Relaxed structures: C16H22Br6F2N2Sn

In C16H22Br6F2N2Sn, every N atom was replaced by P or As. Each began in the structure of C16H22Br6F2N2Sn, and the atoms and the lattice relaxed within its symmetry.

C16H22Br6F2N2Sn (P-1), relaxed in BEEF-vdW (VASP):
{"group": "P-1", "cell": {"a": 7.506, "b": 8.421, "c": 11.38, "alpha": 91.5, "beta": 94.16, "gamma": 110.24}, "sites": [["Br", "2i", 0.1123, 0.2717, 0.3658], ["Br", "2i", 0.2405, 0.8711, 0.4087], ["Br", "2i", 0.2671, 0.1654, 0.671], ["C", "2i", 0.0815, 0.7691, 0.0191], ["C", "2i", 0.1238, 0.6684, 0.1036], ["C", "2i", 0.1966, 0.8346, 0.9294], ["C", "2i", 0.2891, 0.6299, 0.0957], ["C", "2i", 0.3468, 0.6125, 0.6746], ["C", "2i", 0.361, 0.7927, 0.9213], ["C", "2i", 0.4065, 0.6905, 0.0049], ["C", "2i", 0.4907, 0.8621, 0.8254], ["F", "2i", 0.0828, 0.194, 0.9755], ["H", "2i", 0.0314, 0.6237, 0.1733], ["H", "2i", 0.1582, 0.9161, 0.8683], ["H", "2i", 0.2596, 0.5422, 0.7411], ["H", "2i", 0.2683, 0.5805, 0.588], ["H", "2i", 0.2725, 0.8268, 0.6908], ["H", "2i", 0.3254, 0.5523, 0.161], ["H", "2i", 0.3824, 0.1731, 0.1657], ["H", "2i", 0.4643, 0.3387, 0.9995], ["H", "2i", 0.4653, 0.0004, 0.1747], ["H", "2i", 0.4789, 0.5868, 0.6745], ["H", "2i", 0.4836, 0.8675, 0.6433], ["N", "2i", 0.3946, 0.7982, 0.7027], ["Sn", "1b", 0, 0, 0.5]]}

C16H22Br6F2N2Sn (P-1), relaxed in LDA (SIESTA):
{"group": "P-1", "cell": {"a": 7.041, "b": 7.852, "c": 10.826, "alpha": 91.77, "beta": 96.21, "gamma": 111.58}, "sites": [["Br", "2i", 0.113, 0.2866, 0.3619], ["Br", "2i", 0.2441, 0.8599, 0.4071], ["Br", "2i", 0.2937, 0.1753, 0.6801], ["C", "2i", 0.0673, 0.7698, 0.0219], ["C", "2i", 0.1086, 0.6582, 0.1114], ["C", "2i", 0.1946, 0.842, 0.9304], ["C", "2i", 0.2859, 0.6164, 0.1072], ["C", "2i", 0.3458, 0.6062, 0.6722], ["C", "2i", 0.3709, 0.797, 0.9266], ["C", "2i", 0.4162, 0.6846, 0.0151], ["C", "2i", 0.4907, 0.1273, 0.1714], ["F", "2i", 0.1038, 0.1894, 0.9758], ["H", "2i", 0.004, 0.6075, 0.1843], ["H", "2i", 0.1565, 0.9351, 0.8637], ["H", "2i", 0.2519, 0.5627, 0.5775], ["H", "2i", 0.2545, 0.5277, 0.745], ["H", "2i", 0.2606, 0.8312, 0.6902], ["H", "2i", 0.3219, 0.5274, 0.1779], ["H", "2i", 0.3511, 0.1661, 0.1605], ["H", "2i", 0.4361, 0.9725, 0.1679], ["H", "2i", 0.4405, 0.346, 0.9865], ["H", "2i", 0.4921, 0.8844, 0.6367], ["H", "2i", 0.4922, 0.5793, 0.6721], ["N", "2i", 0.3986, 0.8036, 0.7015], ["Sn", "1b", 0, 0, 0.5]]}

C16H22Br6F2As2Sn (P-1), relaxed in r2SCAN+D3(BJ) (our DFT code):
{"group": "P-1", "cell": {"a": 7.783, "b": 8.866, "c": 10.74, "alpha": 89.31, "beta": 86.61, "gamma": 64.33}, "sites": [["As", "2i", 0.3874, 0.2279, 0.3275], ["Br", "2i", 0.1394, 0.7577, 0.6646], ["Br", "2i", 0.1429, 0.1727, 0.6153], ["Br", "2i", 0.3176, 0.8573, 0.3581], ["C", "2i", 0.1149, 0.2798, 0.9533], ["C", "2i", 0.163, 0.3828, 0.8754], ["C", "2i", 0.2266, 0.1909, 0.0483], ["C", "2i", 0.3316, 0.395, 0.8935], ["C", "2i", 0.3398, 0.4582, 0.3311], ["C", "2i", 0.3952, 0.2057, 0.0664], ["C", "2i", 0.4474, 0.3076, 0.9883], ["C", "2i", 0.4848, 0.8836, 0.8285], ["F", "2i", 0.0479, 0.7339, 0.0635], ["H", "2i", 0.071, 0.451, 0.8026], ["H", "2i", 0.1822, 0.1123, 0.1071], ["H", "2i", 0.1976, 0.2243, 0.3355], ["H", "2i", 0.2336, 0.5202, 0.4068], ["H", "2i", 0.2846, 0.5153, 0.243], ["H", "2i", 0.3445, 0.8841, 0.8345], ["H", "2i", 0.3722, 0.474, 0.8329], ["H", "2i", 0.4205, 0.6828, 0.9991], ["H", "2i", 0.4682, 0.0115, 0.818], ["H", "2i", 0.4718, 0.4661, 0.3476], ["H", "2i", 0.4959, 0.1418, 0.437], ["Sn", "1b", 0, 0, 0.5]]}

C16H22Br6F2As2Sn (P-1), relaxed in HSE06+D3(BJ) (our DFT code):
{"group": "P-1", "cell": {"a": 7.712, "b": 8.842, "c": 10.765, "alpha": 89.05, "beta": 85.55, "gamma": 64.75}, "sites": [["As", "2i", 0.3899, 0.2336, 0.3316], ["Br", "2i", 0.1366, 0.7537, 0.6587], ["Br", "2i", 0.142, 0.1692, 0.6172], ["Br", "2i", 0.3196, 0.8634, 0.3569], ["C", "2i", 0.1182, 0.2691, 0.962], ["C", "2i", 0.1629, 0.3726, 0.8812], ["C", "2i", 0.2318, 0.1866, 0.0564], ["C", "2i", 0.3292, 0.3916, 0.8955], ["C", "2i", 0.3419, 0.4634, 0.3378], ["C", "2i", 0.3979, 0.2084, 0.071], ["C", "2i", 0.4466, 0.3105, 0.9896], ["C", "2i", 0.4799, 0.8746, 0.8249], ["F", "2i", 0.0413, 0.7517, 0.0513], ["H", "2i", 0.0696, 0.4361, 0.8088], ["H", "2i", 0.1903, 0.1072, 0.1177], ["H", "2i", 0.1988, 0.2281, 0.3412], ["H", "2i", 0.2365, 0.5232, 0.4155], ["H", "2i", 0.2844, 0.5226, 0.2515], ["H", "2i", 0.3417, 0.8683, 0.8334], ["H", "2i", 0.3667, 0.4712, 0.8324], ["H", "2i", 0.4225, 0.675, 0.0008], ["H", "2i", 0.4557, 0.0045, 0.8139], ["H", "2i", 0.4752, 0.472, 0.3518], ["H", "2i", 0.4994, 0.146, 0.4391], ["Sn", "1b", 0, 0, 0.5]]}

C16H22Br6F2As2Sn (P-1), relaxed in LDA (SIESTA):
{"group": "P-1", "cell": {"a": 7.429, "b": 8.731, "c": 10.268, "alpha": 89.87, "beta": 84.13, "gamma": 65.56}, "sites": [["As", "2i", 0.398, 0.2372, 0.3365], ["Br", "2i", 0.1289, 0.7445, 0.6595], ["Br", "2i", 0.143, 0.1667, 0.6339], ["Br", "2i", 0.3414, 0.8633, 0.3489], ["C", "2i", 0.1043, 0.2698, 0.9642], ["C", "2i", 0.1399, 0.3853, 0.8814], ["C", "2i", 0.2331, 0.181, 0.0554], ["C", "2i", 0.3142, 0.4094, 0.8903], ["C", "2i", 0.3476, 0.4709, 0.3344], ["C", "2i", 0.4061, 0.2095, 0.0653], ["C", "2i", 0.4468, 0.3227, 0.9815], ["C", "2i", 0.462, 0.8732, 0.8309], ["F", "2i", 0.063, 0.7545, 0.0433], ["H", "2i", 0.0299, 0.4568, 0.8125], ["H", "2i", 0.1927, 0.2323, 0.3435], ["H", "2i", 0.1966, 0.0914, 0.12], ["H", "2i", 0.2206, 0.5432, 0.4112], ["H", "2i", 0.3065, 0.5193, 0.235], ["H", "2i", 0.3163, 0.861, 0.843], ["H", "2i", 0.3451, 0.5008, 0.825], ["H", "2i", 0.4139, 0.658, 0.0125], ["H", "2i", 0.4327, 0.0096, 0.8206], ["H", "2i", 0.4852, 0.4846, 0.3567], ["H", "2i", 0.492, 0.8406, 0.5438], ["Sn", "1b", 0, 0, 0.5]]}
